Relaxed structures from a DFT study of interstitial Cl in Sc2O3 (Ia-3)

They can include metastable forms and reference structures, such as a clean host or a free molecule. Learned potentials proposed many of the starting structures, and made any amorphous part.

A periodic cell (ClO48Sc32, atomic moments summing to 0.9 μB), relaxed in r2SCAN:
81
Lattice="0 0 -9.8336 0 9.8336 0 9.8336 0 0" pbc="T T T"
Sc 7.416 2.209 -9.826
Sc 4.785 5.133 -9.702
O 1.219 6.235 -9.002
O 3.497 1.35 -8.938
O 6.281 3.7 -8.897
O 8.456 8.612 -8.911
O 8.906 1.445 -8.556
O 0.913 3.584 -8.555
Cl 4.485 8.622 -8.589
O 6.199 1.03 -8.546
O 5.998 6.34 -8.454
O 1.37 8.909 -8.471
O 3.59 3.971 -8.415
O 8.537 5.896 -8.447
O 3.523 6.581 -8.432
Sc 9.809 7.412 -7.756
Sc 4.924 2.511 -7.746
Sc 7.675 0.038 -7.408
Sc 7.057 4.914 -7.391
Sc 2.096 5.008 -7.404
Sc 2.746 0.121 -7.338
Sc 9.827 2.523 -7.038
Sc 4.886 7.126 -6.817
O 1.271 0.994 -6.321
O 8.56 4.007 -6.312
O 6.212 8.894 -6.295
O 3.955 1.428 -6.216
O 5.867 3.52 -6.198
O 0.933 6.364 -6.236
O 8.889 8.492 -6.237
O 3.572 5.695 -6.102
O 8.429 1.319 -5.884
O 1.383 3.668 -5.863
O 3.493 8.527 -5.914
O 6.329 6.156 -5.772
Sc 4.915 0.016 -4.951
Sc 9.818 0.032 -4.948
Sc 2.445 2.162 -4.917
Sc 7.383 2.83 -4.929
Sc 9.827 4.954 -4.927
Sc 2.437 7.038 -4.889
Sc 7.38 7.765 -4.939
Sc 4.931 4.885 -4.843
O 6.287 1.32 -4.042
O 3.506 3.643 -3.964
O 8.434 6.246 -3.984
O 1.377 8.583 -3.997
O 0.921 1.438 -3.659
O 5.863 8.488 -3.663
O 8.884 3.576 -3.643
O 4.006 6.359 -3.643
O 8.551 8.937 -3.565
O 3.625 0.97 -3.521
O 6.215 3.993 -3.495
O 1.272 5.896 -3.533
Sc 4.9 2.54 -2.851
Sc 9.81 7.405 -2.821
Sc 2.071 0.041 -2.487
Sc 7.084 0.07 -2.53
Sc 2.79 4.939 -2.476
Sc 7.686 4.987 -2.45
Sc 9.826 2.512 -2.14
Sc 4.915 7.452 -2.142
O 8.579 0.987 -1.406
O 5.991 1.604 -1.413
O 1.258 4.023 -1.415
O 6.159 5.961 -1.351
O 3.596 8.971 -1.407
O 3.958 3.574 -1.273
O 8.843 6.371 -1.302
O 0.894 8.485 -1.319
O 3.465 6.265 -1.104
O 1.396 1.339 -0.968
O 8.414 3.683 -0.985
O 6.313 8.707 -1.023
Sc 4.905 0.385 -0.346
Sc 2.382 7.655 -0.058
Sc 0.017 0.056 -0.018
Sc 2.424 2.877 -0.02
Sc 9.764 4.944 -0.021
Sc 7.354 7.116 -0.002

A periodic cell (ClO48Sc32, charge +3), relaxed in HSE06:
81
Lattice="0 0 -9.8336 0 9.8336 0 9.8336 0 0" pbc="T T T"
Sc 4.952 0.037 -9.811
Sc 7.359 2.166 -9.802
Sc 0.025 4.948 -9.826
Sc 4.926 4.913 -9.817
Sc 2.561 2.941 -9.747
Sc 7.269 6.919 -9.729
Cl 0.76 0.605 -9.349
O 3.56 1.343 -8.874
O 6.294 3.648 -8.875
O 1.359 6.351 -8.85
O 8.466 8.5 -8.844
O 1.425 9.196 -8.657
O 0.956 3.606 -8.535
O 5.816 6.281 -8.494
O 3.955 8.461 -8.533
O 6.178 0.934 -8.433
O 8.678 1.601 -8.386
O 3.639 4.029 -8.418
O 8.53 5.828 -8.411
Sc 4.951 2.485 -7.709
Sc 9.727 7.28 -7.659
Sc 2.952 0.082 -7.272
Sc 7.732 0.064 -7.337
Sc 7.01 4.893 -7.32
Sc 2.111 4.958 -7.342
Sc 9.82 2.501 -6.983
Sc 4.93 7.394 -6.999
O 1.315 0.911 -6.283
O 8.549 3.994 -6.27
O 3.642 5.874 -6.29
O 6.23 8.909 -6.289
O 4.002 1.429 -6.179
O 5.87 3.545 -6.186
O 0.939 6.31 -6.191
O 8.91 8.466 -6.149
O 8.483 1.3 -5.754
O 1.413 3.631 -5.847
O 6.326 6.234 -5.828
O 3.563 8.562 -5.84
Sc 0.015 0.025 -4.879
Sc 4.941 0.022 -4.927
Sc 2.469 2.128 -4.883
Sc 7.381 2.844 -4.906
Sc 0.025 4.889 -4.931
Sc 4.936 4.93 -4.904
Sc 2.517 7.003 -4.935
Sc 7.378 7.729 -4.898
O 6.268 1.355 -4.016
O 3.549 3.633 -3.962
O 8.481 6.202 -3.982
O 1.425 8.509 -4.022
O 8.9 3.546 -3.607
O 1.349 5.792 -3.559
O 4.012 6.318 -3.606
O 5.877 8.486 -3.627
O 3.648 0.939 -3.528
O 0.994 1.364 -3.512
O 6.227 4.016 -3.502
O 8.6 8.885 -3.287
Sc 0.099 7.253 -2.941
Sc 4.913 2.498 -2.806
Sc 6.911 0.123 -2.561
Sc 2.196 9.721 -2.576
Sc 2.841 4.896 -2.464
Sc 7.71 4.965 -2.461
Sc 9.774 2.538 -2.15
Sc 4.975 7.364 -2.14
O 8.514 1.011 -1.421
O 1.31 3.915 -1.367
O 0.999 8.398 -1.374
O 3.717 8.866 -1.407
O 5.829 1.4 -1.3
O 3.993 3.549 -1.266
O 6.213 5.873 -1.349
O 8.89 6.534 -1.246
O 3.547 6.196 -0.95
O 8.455 3.722 -0.941
O 6.572 8.598 -0.943
Sc 8.951 8.958 -0.899
O 1.545 1.155 -0.783
Sc 2.56 7.678 -0.074

A periodic cell (ClO48Sc32, charge +2, net moment 1 μB), relaxed in HSE06:
81
Lattice="0 0 -9.8336 0 9.8336 0 9.8336 0 0" pbc="T T T"
Sc 4.95 0.043 -9.819
Sc 7.374 2.165 -9.799
Sc 2.527 2.921 -9.786
Sc 0.022 4.947 -9.818
Sc 4.917 4.917 -9.816
Sc 7.277 6.924 -9.743
Cl 1.001 0.424 -9.315
O 3.582 1.344 -8.896
O 6.293 3.652 -8.882
O 1.374 6.267 -8.87
O 8.417 8.491 -8.842
O 0.957 3.583 -8.539
O 5.815 6.286 -8.497
O 3.971 8.473 -8.538
O 6.186 0.94 -8.437
O 8.689 1.592 -8.404
O 3.639 4.015 -8.427
O 8.526 5.829 -8.421
O 1.295 8.873 -8.289
Sc 4.948 2.483 -7.717
Sc 9.757 7.307 -7.657
Sc 7.742 0.069 -7.351
Sc 2.115 4.942 -7.354
Sc 2.917 0.067 -7.293
Sc 7.016 4.894 -7.33
Sc 9.825 2.48 -7.012
Sc 4.935 7.402 -6.999
O 1.318 0.941 -6.27
O 8.55 3.991 -6.275
O 3.645 5.881 -6.294
O 6.23 8.916 -6.292
O 3.995 1.424 -6.193
O 5.868 3.549 -6.188
O 0.943 6.306 -6.196
O 8.896 8.46 -6.143
O 1.41 3.637 -5.854
O 8.477 1.297 -5.765
O 6.328 6.236 -5.832
O 3.561 8.567 -5.848
Sc 0.024 0.03 -4.888
Sc 4.935 0.028 -4.935
Sc 2.463 2.134 -4.896
Sc 7.39 2.843 -4.908
Sc 0.024 4.887 -4.932
Sc 4.935 4.936 -4.907
Sc 2.507 7.017 -4.939
Sc 7.376 7.735 -4.897
O 6.269 1.354 -4.014
O 3.546 3.647 -3.966
O 8.479 6.207 -3.984
O 1.425 8.529 -4.013
O 0.973 1.387 -3.566
O 8.904 3.546 -3.605
O 1.349 5.809 -3.573
O 4.012 6.333 -3.609
O 5.87 8.491 -3.627
O 3.643 0.949 -3.534
O 6.228 4.017 -3.507
O 8.603 8.893 -3.298
Sc 0.094 7.268 -2.937
Sc 4.909 2.502 -2.811
Sc 6.917 0.113 -2.55
Sc 2.842 4.924 -2.463
Sc 7.719 4.96 -2.464
Sc 2.181 9.78 -2.541
Sc 9.803 2.523 -2.116
Sc 4.962 7.384 -2.125
O 8.499 1.008 -1.425
O 1.305 3.989 -1.379
O 6.208 5.873 -1.358
O 1.019 8.365 -1.371
O 3.696 8.886 -1.392
O 5.83 1.413 -1.304
O 3.989 3.567 -1.28
O 8.891 6.528 -1.249
O 1.488 1.335 -0.963
O 8.452 3.713 -0.947
O 3.548 6.221 -0.936
O 6.533 8.598 -0.946
Sc 9.02 9.018 -0.829
Sc 2.538 7.68 -0.022

A periodic cell (ClO48Sc32, charge +1), relaxed in HSE06:
81
Lattice="0 0 -9.8336 0 9.8336 0 9.8336 0 0" pbc="T T T"
Sc 4.873 0.008 -9.777
Sc 7.381 2.131 -9.802
Sc 4.928 4.915 -9.83
Sc 9.831 4.873 -9.798
Sc 7.336 7.024 -9.796
Sc 2.497 7.71 -9.784
O 3.495 1.301 -8.868
O 6.306 3.642 -8.887
O 1.39 6.186 -8.897
O 8.445 8.533 -8.896
O 8.905 1.365 -8.552
O 0.945 3.506 -8.561
O 3.63 3.974 -8.469
O 5.848 6.302 -8.53
O 3.978 8.455 -8.503
O 6.206 0.961 -8.414
O 8.534 5.852 -8.443
O 1.281 8.89 -8.436
Sc 4.911 2.467 -7.715
Sc 0.009 7.354 -7.736
Sc 2.812 0 -7.379
Sc 2.124 4.897 -7.396
Sc 7.029 4.902 -7.382
Sc 7.724 9.829 -7.379
Sc 0.006 2.444 -7.047
Sc 4.922 7.376 -7.024
O 1.309 0.934 -6.325
O 8.549 3.943 -6.339
O 3.656 5.846 -6.327
O 6.212 8.874 -6.297
O 3.975 1.383 -6.205
O 5.869 3.531 -6.209
O 0.97 6.285 -6.239
O 8.894 8.416 -6.196
O 8.472 1.267 -5.868
O 1.411 3.59 -5.903
O 6.334 6.21 -5.854
O 3.518 8.538 -5.845
Sc 0.011 4.874 -4.988
Sc 2.511 6.976 -4.978
Sc 7.357 7.691 -4.968
Sc 0.107 9.828 -5.016
Sc 4.899 0 -4.916
Sc 2.473 2.104 -4.92
Sc 7.387 2.795 -4.928
Sc 4.947 4.918 -4.921
O 6.225 1.358 -3.976
O 3.57 3.608 -4.002
O 8.591 6.195 -4.013
O 1.317 8.421 -3.933
O 0.952 1.344 -3.65
O 1.454 5.642 -3.655
O 8.305 9.386 -3.721
O 8.895 3.509 -3.647
O 4.018 6.3 -3.631
O 5.838 8.483 -3.601
O 3.612 0.927 -3.521
O 6.228 4.007 -3.533
Sc 4.887 2.499 -2.84
Sc 0.461 6.987 -2.67
Sc 2.91 4.857 -2.457
Sc 7.748 4.921 -2.484
Cl 8.421 8.326 -2.466
Sc 6.762 0.185 -2.364
Sc 2.109 9.809 -2.447
Sc 9.813 2.448 -2.126
Sc 4.914 7.397 -2.088
O 8.464 0.997 -1.382
O 1.296 3.999 -1.405
O 6.236 5.881 -1.384
O 3.631 8.915 -1.368
O 3.981 3.527 -1.291
O 8.941 6.295 -1.274
O 1.064 8.361 -1.251
O 5.77 1.474 -1.232
O 1.357 1.272 -0.96
O 8.443 3.641 -0.952
O 3.532 6.205 -0.953
O 6.198 8.571 -0.83
Sc 2.45 2.8 -0.012
Sc 9.819 9.812 -0.009

A periodic cell (ClO48Sc32, net moment 1 μB), relaxed in HSE06:
81
Lattice="0 0 -9.8336 0 9.8336 0 9.8336 0 0" pbc="T T T"
Sc 0.045 0.051 -9.787
Sc 2.441 7.732 -9.815
O 3.934 1.627 -9.572
O 6.276 3.628 -8.905
O 1.359 6.224 -8.927
O 8.435 8.564 -8.895
O 5.831 6.329 -8.556
O 8.868 1.393 -8.527
O 0.746 3.722 -8.544
O 3.578 4.046 -8.517
O 8.483 5.876 -8.465
O 3.943 8.524 -8.465
O 6.202 0.93 -8.421
O 1.254 8.769 -8.36
Cl 2.098 1.552 -8.283
Sc 4.891 2.456 -7.768
Sc 9.774 7.348 -7.715
Sc 2.05 4.921 -7.421
Sc 7.005 4.9 -7.4
Sc 7.72 9.825 -7.36
Sc 2.695 9.499 -7.062
Sc 9.82 2.459 -7.025
Sc 4.942 7.331 -6.998
O 3.981 1.255 -6.258
O 8.513 3.971 -6.321
O 3.604 5.83 -6.318
O 6.21 8.859 -6.301
O 5.821 3.497 -6.247
O 0.921 6.287 -6.214
O 8.862 8.425 -6.179
O 1.267 0.754 -6.076
O 8.434 1.291 -5.857
O 1.366 3.57 -5.877
O 6.3 6.175 -5.867
O 3.606 8.413 -5.691
Sc 4.889 4.876 -4.954
Sc 2.44 2.055 -4.908
Sc 7.36 2.805 -4.941
Sc 9.811 4.892 -4.928
Sc 2.429 6.949 -4.884
Sc 7.369 7.696 -4.907
Sc 4.963 9.826 -4.903
Sc 9.771 9.819 -4.831
O 6.322 1.283 -3.978
O 3.517 3.604 -4.023
O 8.446 6.187 -3.989
O 1.38 8.512 -3.945
O 8.865 3.518 -3.655
O 0.92 1.391 -3.604
O 6.194 3.969 -3.563
O 3.981 6.277 -3.637
O 5.869 8.434 -3.617
O 3.634 0.934 -3.532
O 1.271 5.842 -3.549
O 8.522 8.845 -3.477
Sc 4.924 2.451 -2.825
Sc 9.832 7.373 -2.793
Sc 7.7 4.915 -2.482
Sc 2.823 4.952 -2.52
Sc 2.111 0.013 -2.444
Sc 7.038 9.83 -2.447
Sc 9.801 2.459 -2.126
Sc 4.903 7.372 -2.125
O 1.245 4.055 -1.472
O 8.556 0.928 -1.361
O 4.008 3.646 -1.405
O 6.194 5.871 -1.408
O 3.64 8.879 -1.368
O 5.902 1.382 -1.312
O 8.845 6.341 -1.314
O 0.946 8.476 -1.255
O 1.379 1.362 -1.041
O 8.402 3.634 -0.972
O 3.507 6.233 -0.952
O 6.321 8.531 -0.963
Sc 2.445 3.027 -0.21
Sc 7.373 2.109 0
Sc 4.912 4.954 -0.022
Sc 9.78 4.967 -0.024
Sc 7.375 7.038 -0.013
Sc 4.996 9.745 -0.004

A periodic cell (ClO48Sc32, charge -1), relaxed in HSE06:
81
Lattice="0 0 -9.8336 0 9.8336 0 9.8336 0 0" pbc="T T T"
Sc 0.084 0.084 -9.755
O 3.905 1.465 -9.336
O 6.287 3.638 -8.92
O 1.391 6.234 -8.931
O 8.467 8.588 -8.898
O 5.827 6.318 -8.562
O 8.784 1.431 -8.529
O 3.542 4.009 -8.532
O 8.473 5.936 -8.455
O 3.992 8.457 -8.524
O 6.236 0.906 -8.446
O 0.53 3.887 -8.397
O 1.308 8.777 -8.404
Cl 1.677 1.66 -8.174
Sc 4.905 2.42 -7.828
Sc 9.807 7.373 -7.722
Sc 7.728 0.003 -7.376
Sc 2.015 4.907 -7.419
Sc 6.988 4.931 -7.405
Sc 2.812 9.636 -7.229
Sc 9.652 2.595 -7.022
Sc 4.923 7.333 -7.009
O 4.005 1.303 -6.3
O 3.592 5.819 -6.325
O 6.211 8.866 -6.319
O 5.819 3.513 -6.248
O 8.445 4.057 -6.246
O 0.919 6.286 -6.202
O 8.861 8.427 -6.19
O 1.445 0.524 -5.943
O 6.281 6.191 -5.865
O 8.455 1.312 -5.845
O 1.308 3.541 -5.834
O 3.598 8.44 -5.774
Sc 4.874 4.871 -4.968
Sc 2.422 2.014 -4.93
Sc 7.334 2.827 -4.92
Sc 9.815 4.909 -4.892
Sc 2.434 6.985 -4.905
Sc 7.371 7.698 -4.921
Sc 4.95 9.816 -4.93
Sc 9.807 9.806 -4.845
O 6.318 1.276 -4.014
O 3.515 3.592 -4.021
O 8.438 6.194 -3.974
O 1.385 8.472 -3.898
O 3.64 0.92 -3.552
O 0.907 1.393 -3.603
O 8.867 3.519 -3.631
O 6.192 3.975 -3.56
O 3.975 6.278 -3.647
O 5.866 8.438 -3.644
O 1.278 5.827 -3.524
O 8.53 8.838 -3.492
Sc 4.935 2.435 -2.85
Sc 9.83 7.38 -2.78
Sc 2.828 4.921 -2.506
Sc 7.699 4.918 -2.469
Sc 2.117 9.812 -2.464
Sc 7.06 9.828 -2.457
Sc 0.003 2.463 -2.112
Sc 4.918 7.372 -2.141
O 8.591 0.94 -1.37
O 5.944 1.385 -1.369
O 4.058 3.601 -1.399
O 1.311 3.996 -1.389
O 6.195 5.866 -1.402
O 3.647 8.861 -1.411
O 8.84 6.347 -1.31
O 0.943 8.47 -1.249
O 1.431 1.311 -1.058
O 8.426 3.647 -0.979
O 3.521 6.211 -0.972
O 6.345 8.53 -0.998
Sc 2.593 2.825 -0.191
Sc 7.376 2.117 -0.028
Sc 4.911 4.948 -0.024
Sc 9.805 4.991 -0.031
Sc 7.382 7.059 -0.011
Sc 2.463 7.726 -0.001
Sc 4.989 9.811 -0.033

A periodic cell (ClO48Sc32, charge +3), relaxed in DD-RSH-CAM:
81
Lattice="0 0 -9.8336 0 9.8336 0 9.8336 0 0" pbc="T T T"
Sc 4.944 0.039 -9.814
Sc 7.362 2.17 -9.792
Sc 0.021 4.946 -9.825
Sc 4.927 4.919 -9.817
Sc 2.563 2.944 -9.749
Sc 7.274 6.92 -9.731
Cl 0.782 0.596 -9.373
O 3.568 1.355 -8.867
O 6.283 3.647 -8.874
O 1.349 6.362 -8.846
O 8.48 8.492 -8.84
O 1.468 9.23 -8.693
O 0.963 3.616 -8.533
O 5.823 6.279 -8.491
O 3.955 8.463 -8.529
O 6.171 0.931 -8.442
O 8.657 1.612 -8.371
O 3.637 4.031 -8.424
O 8.523 5.821 -8.417
Sc 4.954 2.487 -7.705
Sc 9.712 7.262 -7.645
Sc 2.955 0.085 -7.273
Sc 7.729 0.074 -7.339
Sc 7.011 4.885 -7.322
Sc 2.112 4.957 -7.338
Sc 9.812 2.499 -6.992
Sc 4.93 7.393 -6.998
O 1.319 0.911 -6.279
O 8.547 3.991 -6.26
O 3.638 5.876 -6.282
O 6.234 8.907 -6.283
O 4.002 1.424 -6.182
O 5.87 3.551 -6.186
O 0.94 6.296 -6.19
O 8.9 8.468 -6.149
O 1.403 3.625 -5.848
O 6.319 6.231 -5.834
O 3.568 8.56 -5.843
O 8.492 1.301 -5.749
Sc 0.018 0.022 -4.882
Sc 4.942 0.02 -4.927
Sc 2.471 2.129 -4.883
Sc 7.377 2.839 -4.909
Sc 0.024 4.888 -4.926
Sc 4.935 4.929 -4.903
Sc 2.514 7.005 -4.934
Sc 7.37 7.723 -4.898
O 6.264 1.355 -4.008
O 3.553 3.629 -3.957
O 8.483 6.205 -3.978
O 1.421 8.506 -4.021
O 8.891 3.55 -3.606
O 1.35 5.795 -3.561
O 4.008 6.312 -3.606
O 5.879 8.491 -3.622
O 3.644 0.937 -3.537
O 0.995 1.357 -3.508
O 6.227 4.01 -3.506
O 8.599 8.882 -3.286
Sc 0.096 7.253 -2.94
Sc 4.91 2.493 -2.802
Sc 6.913 0.119 -2.556
Sc 2.199 9.716 -2.581
Sc 2.84 4.896 -2.465
Sc 7.705 4.967 -2.465
Sc 9.771 2.544 -2.157
Sc 4.973 7.361 -2.146
O 8.513 1.016 -1.418
O 1.312 3.911 -1.363
O 0.996 8.405 -1.382
O 3.713 8.856 -1.409
O 5.829 1.393 -1.302
O 3.992 3.558 -1.267
O 6.215 5.879 -1.345
O 8.889 6.531 -1.247
O 3.55 6.2 -0.952
O 8.459 3.721 -0.95
O 6.579 8.598 -0.94
Sc 8.953 8.962 -0.894
O 1.555 1.154 -0.773
Sc 2.558 7.683 -0.076

A periodic cell (ClO48Sc32, charge +2, net moment 1 μB), relaxed in DD-RSH-CAM:
81
Lattice="0 0 -9.8336 0 9.8336 0 9.8336 0 0" pbc="T T T"
Sc 4.952 0.037 -9.811
Sc 2.509 2.883 -9.814
Sc 4.891 4.937 -9.813
Sc 0.016 4.953 -9.818
Sc 7.279 6.925 -9.761
Sc 2.502 7.717 -9.824
Cl 1.194 0.263 -9.303
O 3.662 1.369 -8.891
O 6.286 3.663 -8.894
O 1.367 6.239 -8.876
O 8.422 8.487 -8.837
O 6.286 0.985 -8.452
O 8.724 1.586 -8.473
O 0.948 3.556 -8.529
O 5.816 6.291 -8.497
O 3.98 8.499 -8.531
O 3.629 4.014 -8.436
O 8.512 5.825 -8.437
O 1.286 8.77 -8.095
Sc 4.955 2.495 -7.715
Sc 9.768 7.294 -7.626
Sc 2.123 4.945 -7.368
Sc 2.9 0.062 -7.299
Sc 7.021 4.91 -7.338
Sc 7.71 9.789 -7.32
Sc 0.071 2.518 -6.958
Sc 4.919 7.392 -7.004
O 1.327 0.982 -6.25
O 8.563 3.982 -6.28
O 3.635 5.887 -6.29
O 6.219 8.904 -6.29
O 4.002 1.418 -6.192
O 5.88 3.566 -6.191
O 0.946 6.283 -6.189
O 8.854 8.438 -6.12
O 8.47 1.299 -5.882
O 1.41 3.641 -5.848
O 6.311 6.238 -5.836
O 3.573 8.569 -5.848
Sc 0.028 0.028 -4.899
Sc 4.921 0.031 -4.925
Sc 2.476 2.136 -4.888
Sc 7.392 2.836 -4.919
Sc 0.018 4.893 -4.916
Sc 4.929 4.942 -4.906
Sc 2.496 7.032 -4.94
Sc 7.358 7.712 -4.875
O 6.28 1.347 -4.014
O 3.548 3.655 -3.961
O 8.468 6.201 -3.979
O 1.405 8.544 -4.03
O 0.954 1.386 -3.597
O 8.9 3.543 -3.612
O 1.343 5.825 -3.581
O 4.001 6.334 -3.604
O 5.864 8.494 -3.62
O 3.636 0.961 -3.538
O 6.227 4.009 -3.522
O 8.592 8.902 -3.31
Sc 0.084 7.279 -2.942
Sc 4.9 2.515 -2.821
Sc 6.926 0.09 -2.548
Sc 2.828 4.947 -2.451
Sc 7.712 4.952 -2.47
Sc 2.162 9.821 -2.508
Sc 0.009 2.51 -2.097
Sc 4.936 7.393 -2.114
O 8.489 1.003 -1.39
O 1.299 4.032 -1.366
O 6.196 5.877 -1.362
O 1.012 8.323 -1.418
O 3.686 8.908 -1.373
O 5.826 1.42 -1.319
O 3.982 3.585 -1.29
O 8.876 6.516 -1.254
O 1.475 1.386 -1.014
O 8.447 3.699 -0.963
O 3.54 6.254 -0.923
O 6.507 8.6 -0.943
Sc 9.084 9.047 -0.787
Sc 7.285 2.208 -0.083

A periodic cell (ClO48Sc32, charge +1), relaxed in DD-RSH-CAM:
81
Lattice="0 0 -9.8336 0 9.8336 0 9.8336 0 0" pbc="T T T"
Sc 4.872 0.011 -9.771
Sc 7.38 2.134 -9.805
Sc -0.001 4.873 -9.798
Sc 7.342 7.028 -9.797
Sc 2.5 7.708 -9.785
O 3.499 1.305 -8.862
O 6.302 3.637 -8.881
O 1.389 6.189 -8.891
O 8.451 8.531 -8.894
O 8.902 1.359 -8.554
O 0.951 3.51 -8.554
O 3.628 3.971 -8.476
O 5.855 6.296 -8.529
O 3.976 8.458 -8.499
O 6.213 0.967 -8.417
O 8.531 5.854 -8.448
O 1.286 8.887 -8.441
Sc 4.91 2.467 -7.714
Sc 0.009 7.356 -7.736
Sc 2.812 0 -7.379
Sc 2.128 4.896 -7.395
Sc 7.031 4.902 -7.382
Sc 7.728 9.828 -7.379
Sc 0.007 2.442 -7.049
Sc 4.925 7.376 -7.026
O 1.315 0.936 -6.32
O 8.544 3.936 -6.334
O 3.653 5.852 -6.321
O 6.219 8.869 -6.291
O 3.971 1.378 -6.206
O 5.873 3.535 -6.211
O 0.973 6.278 -6.241
O 8.89 8.419 -6.197
O 8.476 1.274 -5.872
O 1.401 3.587 -5.906
O 6.326 6.21 -5.857
O 3.525 8.534 -5.849
Sc 0.106 0 -5.021
Sc 0.009 4.874 -4.987
Sc 2.508 6.98 -4.976
Sc 7.354 7.685 -4.971
Sc 4.9 -0.001 -4.92
Sc 2.47 2.108 -4.921
Sc 7.385 2.794 -4.924
Sc 4.943 4.913 -4.922
O 6.216 1.361 -3.97
O 3.57 3.606 -3.998
O 8.59 6.194 -4.014
O 1.312 8.422 -3.931
O 1.454 5.649 -3.653
O 8.301 9.382 -3.73
O 0.953 1.336 -3.648
O 8.892 3.517 -3.645
O 4.015 6.294 -3.63
O 5.839 8.491 -3.599
O 3.609 0.932 -3.53
O 6.23 4.006 -3.541
Sc 4.885 2.506 -2.835
Sc 0.447 6.99 -2.667
Sc 2.905 4.857 -2.456
Sc 7.749 4.92 -2.481
Cl 8.422 8.345 -2.482
Sc 6.758 0.19 -2.361
Sc 2.112 9.807 -2.447
Sc 9.813 2.449 -2.13
Sc 4.916 7.396 -2.09
O 8.462 1.002 -1.38
O 1.301 3.988 -1.394
O 6.245 5.888 -1.378
O 3.631 8.913 -1.363
O 3.978 3.534 -1.291
O 8.946 6.271 -1.273
O 1.071 8.36 -1.254
O 5.766 1.471 -1.232
O 1.35 1.272 -0.966
O 8.453 3.635 -0.951
O 3.541 6.208 -0.954
O 6.19 8.57 -0.835
Sc 2.45 2.796 -0.011
Sc 4.932 4.914 0.001
Sc 9.82 9.806 -0.01

A periodic cell (ClO48Sc32, net moment 1 μB), relaxed in DD-RSH-CAM:
81
Lattice="0 0 -9.8336 0 9.8336 0 9.8336 0 0" pbc="T T T"
Sc 0.042 0.051 -9.787
Sc 2.439 7.73 -9.815
O 3.961 1.643 -9.592
O 6.273 3.627 -8.9
O 1.355 6.228 -8.924
O 8.438 8.561 -8.89
O 5.833 6.323 -8.553
O 8.86 1.385 -8.525
O 0.75 3.735 -8.542
O 3.577 4.041 -8.522
O 8.482 5.881 -8.468
O 3.943 8.53 -8.468
O 6.201 0.93 -8.43
O 1.255 8.765 -8.363
Cl 2.078 1.558 -8.286
Sc 4.902 2.463 -7.757
Sc 9.777 7.351 -7.714
Sc 2.051 4.921 -7.419
Sc 7.01 4.904 -7.397
Sc 7.715 9.825 -7.357
Sc 2.691 9.511 -7.069
Sc 9.827 2.455 -7.032
Sc 4.939 7.333 -7
O 3.981 1.256 -6.259
O 8.511 3.968 -6.316
O 3.603 5.832 -6.31
O 6.208 8.856 -6.293
O 5.827 3.505 -6.248
O 0.923 6.282 -6.216
O 8.857 8.429 -6.182
O 1.277 0.744 -6.051
O 8.443 1.291 -5.86
O 1.359 3.567 -5.877
O 6.293 6.181 -5.869
O 3.6 8.414 -5.705
Sc 4.892 4.877 -4.952
Sc 2.435 2.057 -4.903
Sc 7.365 2.8 -4.942
Sc 9.811 4.891 -4.93
Sc 2.429 6.952 -4.884
Sc 7.37 7.697 -4.907
Sc 4.955 9.822 -4.904
Sc 9.775 9.815 -4.831
O 6.313 1.284 -3.98
O 3.526 3.603 -4.02
O 8.448 6.189 -3.985
O 1.375 8.506 -3.936
O 8.862 3.524 -3.653
O 0.919 1.383 -3.596
O 6.199 3.964 -3.568
O 1.274 5.842 -3.555
O 3.977 6.271 -3.634
O 5.868 8.438 -3.615
O 3.629 0.934 -3.536
O 8.519 8.841 -3.482
Sc 4.923 2.449 -2.828
Sc 9.831 7.371 -2.791
Sc 7.701 4.913 -2.48
Sc 2.82 4.951 -2.521
Sc 7.041 9.832 -2.453
Sc 2.109 0.014 -2.442
Sc 9.801 2.459 -2.129
Sc 4.904 7.369 -2.127
O 1.247 4.055 -1.464
O 8.552 0.933 -1.357
O 4.003 3.647 -1.406
O 6.197 5.871 -1.402
O 3.641 8.877 -1.362
O 5.902 1.372 -1.315
O 8.843 6.335 -1.315
O 0.949 8.481 -1.255
O 1.375 1.367 -1.044
O 8.408 3.631 -0.973
O 3.515 6.234 -0.956
O 6.319 8.527 -0.968
Sc 2.44 3.031 -0.213
Sc 7.372 2.108 -0.001
Sc 4.91 4.953 -0.021
Sc 9.778 4.97 -0.02
Sc 7.376 7.037 -0.011
Sc 5.007 9.733 -0.01
